Relaxed structures: AlB2P2As

Films of AlB2P2As with (100) faces were cut to different thicknesses. Each has the bulk's composition, and bare surfaces. Indices refer to the conventional cell of the ordered crystal (I-4m2). The in-plane lattice was held at the bulk's, and all atoms relaxed.

The (100) surface of AlB2P2As (I-4m2), 3.4 Å film, relaxed in r2SCAN:
12
Lattice="3.4529 0 0 0 15.2226 0 0 0 14.718" pbc="T T F"
P 0 6.321 4.584
Al 1.726 7.406 5.518
B 0 4.814 5.748
As 1.726 3.956 6.261
P 1.726 9.348 6.701
B 0 10.017 7.256
B 1.726 2.406 7.462
P 0 1.737 8.017
As 0 11.567 8.457
B 1.726 12.425 8.97
Al 0 15.017 9.2
P 1.726 13.932 10.134

The (100) surface of AlB2P2As (I-4m2), 3.4 Å film, relaxed in PBEsol:
12
Lattice="3.4359 0 0 0 15.2015 0 0 0 14.718" pbc="T T F"
P 0 6.4 4.564
Al 1.718 7.376 5.645
B 0 4.876 5.714
As 1.718 4.017 6.236
P 1.718 9.19 7.033
B 1.718 2.344 7.266
B 0 9.944 7.452
P 0 1.59 7.685
As 0 11.618 8.482
B 1.718 12.477 9.004
Al 0 14.977 9.073
P 1.718 14.001 10.154

The (100) surface of AlB2P2As (I-4m2), 5.2 Å film, relaxed in r2SCAN (doubtful: the cell's symmetry or starting geometry may have kept it from a lower structure):
18
Lattice="3.4529 0 0 0 15.2226 0 0 0 16.4359" pbc="T T F"
P 0 1.585 6.24
P 0 6.008 6.352
As 0 11.465 6.354
Al 1.726 7.437 6.705
B 1.726 2.402 6.833
B 1.726 12.46 6.922
Al 0 0.267 8.218
As 1.726 3.919 8.218
B 0 5.197 8.218
P 1.726 9.262 8.218
B 0 10.346 8.218
P 1.726 13.881 8.218
B 1.726 12.46 9.514
B 1.726 2.402 9.603
Al 1.726 7.437 9.731
P 0 6.008 10.084
As 0 11.465 10.082
P 0 1.585 10.196

The (100) surface of AlB2P2As (I-4m2), 5.2 Å film, relaxed in PBEsol (doubtful: the cell's symmetry or starting geometry may have kept it from a lower structure):
18
Lattice="3.4359 0 0 0 15.2015 0 0 0 16.4359" pbc="T T F"
P 0 1.611 6.216
P 0 5.955 6.349
As 0 11.437 6.37
Al 1.718 7.418 6.726
B 1.718 2.397 6.856
B 1.718 12.418 6.974
Al 0 0.359 8.218
As 1.718 3.923 8.218
B 0 5.205 8.218
P 1.718 9.26 8.218
B 0 10.334 8.218
P 1.718 13.858 8.218
B 1.718 12.418 9.462
B 1.718 2.397 9.58
Al 1.718 7.418 9.709
P 0 5.955 10.087
As 0 11.437 10.066
P 0 1.611 10.22

The (100) surface of AlB2P2As (I-4m2), 6.9 Å film, relaxed in r2SCAN:
24
Lattice="3.4529 0 0 0 15.2226 0 0 0 18.1539" pbc="T T F"
P 0 1.625 6.256
As 0 11.561 6.334
P 0 5.88 6.37
Al 1.726 7.27 6.796
B 1.726 2.394 6.898
B 1.726 12.511 6.958
Al 0 0.211 8.119
P 1.726 9.212 8.057
B 0 10.287 8.071
B 0 5.072 8.21
As 1.726 3.842 8.318
P 1.726 13.86 8.304
P 0 6.248 9.85
As 0 11.453 9.836
B 1.726 12.683 9.944
Al 1.726 7.823 10.034
P 0 1.601 10.097
B 1.726 2.675 10.083
B 0 4.9 11.196
B 0 10.005 11.256
Al 0 14.881 11.358
As 1.726 3.95 11.82
P 1.726 13.492 11.784
P 1.726 9.236 11.898

The (100) surface of AlB2P2As (I-4m2), 6.9 Å film, relaxed in PBEsol:
24
Lattice="3.4359 0 0 0 15.2015 0 0 0 18.1539" pbc="T T F"
P 0 1.652 6.226
As 0 11.584 6.307
P 0 5.78 6.387
B 1.718 2.354 6.933
Al 1.718 7.211 6.871
B 1.718 12.514 6.962
P 1.718 9.226 8.023
B 0 10.291 8.013
Al 0 0.283 8.116
B 0 5.057 8.244
P 1.718 13.854 8.31
As 1.718 3.804 8.363
P 0 6.253 9.844
As 0 11.405 9.791
B 1.718 12.657 9.91
Al 1.718 7.884 10.038
P 0 1.625 10.131
B 1.718 2.69 10.141
B 0 4.913 11.191
B 0 9.955 11.221
Al 0 14.812 11.283
As 1.718 3.983 11.847
P 1.718 13.381 11.767
P 1.718 9.253 11.927

The (100) surface of AlB2P2As (I-4m2), 8.6 Å film, relaxed in r2SCAN:
30
Lattice="3.4529 0 0 0 15.2226 0 0 0 19.8719" pbc="T T F"
P 0 1.612 6.193
P 0 5.945 6.416
As 0 11.462 6.363
B 1.726 2.388 6.817
Al 1.726 7.334 6.777
B 1.726 12.426 6.965
Al 0 0.154 8.036
P 1.726 9.228 8.105
As 1.726 3.842 8.234
B 0 5.062 8.235
B 0 10.298 8.189
P 1.726 13.82 8.261
P 0 1.532 9.936
B 1.726 2.616 9.936
P 0 6.119 9.936
Al 1.726 7.703 9.936
As 0 11.479 9.936
B 1.726 12.719 9.936
As 1.726 3.842 11.637
B 0 5.062 11.637
P 1.726 13.82 11.611
B 0 10.298 11.683
Al 0 0.154 11.836
P 1.726 9.228 11.767
B 1.726 12.426 12.907
B 1.726 2.388 13.054
Al 1.726 7.334 13.095
P 0 5.945 13.456
As 0 11.462 13.509
P 0 1.612 13.678

The (100) surface of AlB2P2As (I-4m2), 8.6 Å film, relaxed in PBEsol:
30
Lattice="3.4359 0 0 0 15.2015 0 0 0 19.8719" pbc="T T F"
P 0 1.622 6.153
P 0 5.892 6.428
As 0 11.44 6.371
B 1.718 2.352 6.825
Al 1.718 7.315 6.849
B 1.718 12.399 6.991
Al 0 0.2 8.019
P 1.718 9.244 8.118
As 1.718 3.817 8.241
B 0 5.048 8.244
B 0 10.303 8.201
P 1.718 13.801 8.265
P 0 1.546 9.936
B 1.718 2.62 9.936
P 0 6.095 9.936
Al 1.718 7.692 9.936
As 0 11.481 9.936
B 1.718 12.718 9.936
As 1.718 3.817 11.631
B 0 5.048 11.628
P 1.718 13.801 11.607
B 0 10.303 11.671
P 1.718 9.244 11.754
Al 0 0.2 11.853
B 1.718 12.399 12.881
B 1.718 2.352 13.047
Al 1.718 7.315 13.023
P 0 5.892 13.444
As 0 11.44 13.501
P 0 1.622 13.718
